SmMn4Co8 (I4/mmm)

The starting structure is Materials Project mp-1104191.

Method
VASP relaxed the atoms and the lattice in PBE, with PBE PAW potentials (Mn_pv, Co, Sm_3), a 520 eV cutoff, Gaussian smearing of 0.1 eV and 6×6×6 k-points along the computed cell's own vectors. The spins are collinear and spin–orbit coupling is left out, so no moment has an orbital part. An atom's moment is the part within a sphere round it, so the atoms' moments needn't add up to the cell's. In a test, such moments on V to Ni lay typically 0.2 to 0.4 μB from measured ordered moments. In a test, a search of spin orders like the one below ended with antiparallel spins for three in four known antiferromagnets, and with parallel ones for seven in eight ferromagnets.

Computing times, on virtual CPUs of a shared Intel Xeon server
Method | k-points | Work | Runs | Total CPU time
PBE (VASP) | 6×6×6 | 1 cell of 13 atoms, relaxed | 6 | 12 h
A total includes any relaxation, mostly from another method's geometry, and further runs for band edges, spin states, other properties or references, whose cells and meshes can differ.

The 4f electrons of Sm are frozen in the core, as in Sm³⁺, so no computed moment includes theirs. By Hund's rules the free ion has 0.71 μB, from spin and orbit together, and a crystal's field can lower that. The PBE formation energy is against the pure elements, each relaxed by the same method, and has no fitted corrections. In a test on known compounds, such values lay typically 0.05 eV per atom from measured enthalpies, and over 0.18 in one case of ten.

Structure
The crystal is tetragonal (I4/mmm). Its 13-atom cell in POSCAR format:
SmMn4Co8
1.0
-4.1931 4.1931 2.2751
4.1931 -4.1931 2.2751
4.1931 4.1931 -2.2751
Mn Co Sm
4 8 1
Direct
0 0 0.5
0.5 0.5 0.5
0 0.5 0
0.5 0 0
0.3593 0 0.3593
0.6407 0 0.6407
0 0.6407 0.6407
0 0.3593 0.3593
0.2695 0.5 0.7695
0.7305 0.5 0.2305
0.5 0.7305 0.2305
0.5 0.2695 0.7695
0 0 0

Spin moments in μB, without the 4f electrons of Sm, in the same order of atoms:
PBE: 1.15 1.15 1.15 1.15 1.42 1.42 1.42 1.42 1.21 1.21 1.21 1.21 −0.16

Results
Net spin moment of the 13-atom cell, without the 4f electrons of Sm: PBE gives 14.70 μB
Formation energy: PBE gives 0.030 eV/atom
Volume: PBE gives 12.31 Å³ per atom

In PBE the state given has parallel spins, and no gap or one of under 0.1 eV. Its spins started with sizes of 4 μB on Mn and 2.5 μB on Co. The crystal was first relaxed from a start with parallel spins, and two other patterns of signs were then tried at that geometry. The first state is the one given. The nearest other had antiparallel spins that cancel, and lay 22 meV per atom of Co or Mn above it. An order that wasn't tried may lie lower. The relaxation kept the symmetry of the atoms and their starting spins. Any distortions of under 0.02 Å were then averaged out.

As the formation energy is positive, the crystal is unstable against its elements in this method.